Triclinic AgVAs2O7 from first principles

The starting structure is that of LiMnP2O7 (P-1), with Mn replaced by V, Li replaced by Ag, and P replaced by As.

Method
VASP relaxed the atoms and the lattice in PBE+U, with PBE PAW potentials (O, V_pv, As, Ag), a 520 eV cutoff, Gaussian smearing of 0.05 eV, U = 3.25 eV on V d and 4×4×4 k-points along the computed cell's own vectors. r2SCAN was run once at that geometry, with no U, from the same starting spins. The spins are collinear and spin–orbit coupling is left out, so no moment has an orbital part. An atom's moment is the part within a sphere round it, so the atoms' moments needn't add up to the cell's. In a test, such moments on V to Ni lay typically 0.2 to 0.4 μB from measured ordered moments. In a test, a search of spin orders like the one below ended with antiparallel spins for three in four known antiferromagnets, and with parallel ones for seven in eight ferromagnets.

Computing times, on virtual CPUs of a shared server
Method | k-points | Work | Runs | Total CPU time
PBE+U (VASP) | 4×4×4 | 1 cell of 22 atoms, relaxed | 5 | 6.9 h
r2SCAN (VASP) | 4×4×4 | 1 cell of 22 atoms, fixed geometry | 1 | 1.7 h
A total includes any relaxation, mostly from another method's geometry, and further runs for band edges, spin states, other properties or references, whose cells and meshes can differ.

The atoms moved far, or the cell changed much in shape, as it relaxed. So its bonds may not be those of the starting structure. The PBE+U formation energy is against the pure elements, each relaxed by the same method but with no U on V. It includes the fitted corrections of Wang et al. (2021) that the Materials Project uses: −0.687 eV for each O and −1.700 eV for each V. In a test on known compounds, such values lay typically 0.05 eV per atom from measured enthalpies, and over 0.18 in one case of ten. It doesn't show whether the crystal is stable against other compounds.

Structure
The crystal is triclinic (P-1). Its 22-atom cell in fractional coordinates:
a, b, c = 6.792, 6.781, 7.105 Å; α, β, γ = 84.98°, 66.45°, 80.54°
O 0.0621 0.9531 0.7461
O 0.6098 0.9918 0.1229
O 0.9379 0.0469 0.2539
O 0.3902 0.0082 0.8771
O 0.3802 0.1996 0.5243
O 0.2148 0.3173 0.2159
O 0.0473 0.3337 0.8941
O 0.6121 0.4262 0.201
O 0.7894 0.3961 0.5167
O 0.2106 0.6039 0.4833
O 0.3879 0.5738 0.799
O 0.9527 0.6663 0.1059
O 0.7852 0.6827 0.7841
O 0.6198 0.8004 0.4757
V 0.9112 0.3612 0.2118
V 0.0888 0.6388 0.7882
As 0.7842 0.884 0.2255
As 0.6484 0.6091 0.6556
As 0.2158 0.116 0.7745
As 0.3516 0.3909 0.3444
Ag 0.7184 0.118 0.7634
Ag 0.2816 0.882 0.2366

Spin moments in μB, in the same order of atoms:
PBE+U: 0.00 0.00 0.00 0.00 0.00 −0.01 −0.02 −0.01 −0.02 −0.02 −0.01 −0.02 −0.01 0.00 1.90 1.90 0.01 0.01 0.01 0.01 0.00 0.00
r2SCAN: 0.01 0.00 0.01 0.00 0.00 −0.01 −0.02 −0.01 −0.02 −0.02 −0.01 −0.02 −0.01 0.00 1.86 1.86 0.01 0.01 0.01 0.01 0.00 0.00

Results
Property | Method and value
Net spin moment of the 22-atom cell | PBE+U gives 4.00 μB, r2SCAN gives 4.00 μB
Formation energy | PBE+U gives −1.684 eV/atom
Volume | PBE+U gives 13.45 Å³ per atom

In PBE+U the state given has parallel spins, and a gap at the computed k-points. Its spins started with sizes of 3 μB on V. The crystal was first relaxed from a start with parallel spins, and one other pattern of signs was then tried at that geometry. The first state is the one given. The other had antiparallel spins that cancel, and lay within 1 meV per atom of V of it, above or below. So small a difference leaves the true order open. The relaxation kept the symmetry of the atoms and their starting spins. Any distortions of under 0.02 Å were then averaged out.